Crystal record: Ti2Ru3Ni2Al3 (C2/m)

The starting structure is that of RuAl (Pm-3m), with 2/5 of the Al replaced by Ti and 2/5 of the Ru replaced by Ni in one ordered arrangement.

Method
The geometry is from r2SCAN (our DFT code, 500 eV cutoff) under symmetry constraints. Single-point runs followed with the hybrid HSE06 (our DFT code). Values from PBEsol (our DFT code) follow a separate relaxation.

Computing times, on virtual CPUs of a shared AMD EPYC server
Method | k-points | One run
r2SCAN (our DFT code) | 8×8×7 | 2.2 min on 1 CPU
r2SCAN (VASP) | 8×8×7 | not given
PBEsol (our DFT code) | 8×8×7 | 83 s on 1 CPU
SCAN+rVV10 (VASP) | 8×8×7 | not given
r2SCAN+rVV10 (our DFT code) | 8×8×7 | 81 s on 1 CPU
HSE06 (our DFT code) | 8×8×7 | 3.2 min on 8 CPUs
One run is the wall time to compute the 10-atom cell from scratch, at fixed geometry with those k-points, plus any analysis of its bands, orbitals and charges, which differs between methods.

The properties listed below are for a state with no moment on Ni. HSE06 tends to make a metal's bands too wide and its moments too large, so a GGA is often nearer to measurement. The density of states is a broadened average over interpolated bands, and can be 20% or more from the value at the Fermi level itself.

Structure
{"space_group": "C2/m (No. 12)", "abc_angstrom": [12.39, 4.244, 5.198], "angles": [90, 104.97, 90], "sites": [["Al", "4i", 0.1019, 0, 0.4016], ["Al", "2b", 0, 0.5, 0], ["Ti", "4i", 0.3003, 0, 0.2084], ["Ni", "4i", 0.6964, 0, 0.2906], ["Ru", "4i", 0.8961, 0, 0.0966], ["Ru", "2d", 0, 0.5, 0.5]]}

Stability
At 0 K, PBEsol finds no imaginary vibration at the zone centre.

Properties
Formation energy (eV/atom): r2SCAN gives −0.755, PBEsol gives −0.696
Volume per atom (Å³): r2SCAN gives 13.20, PBEsol gives 13.07
Bulk modulus (GPa): PBEsol gives 205
Density of states at E_F (states/eV per atom): r2SCAN gives 0.54, HSE06 gives 0.41, PBEsol gives 0.56
Shear modulus (GPa): PBEsol gives 79
Debye temperature from elasticity (K): PBEsol gives 458

It has no band gap in r2SCAN, and the states at the Fermi level are mainly Ti d, Ni d and Ru d. It has none in HSE06 either.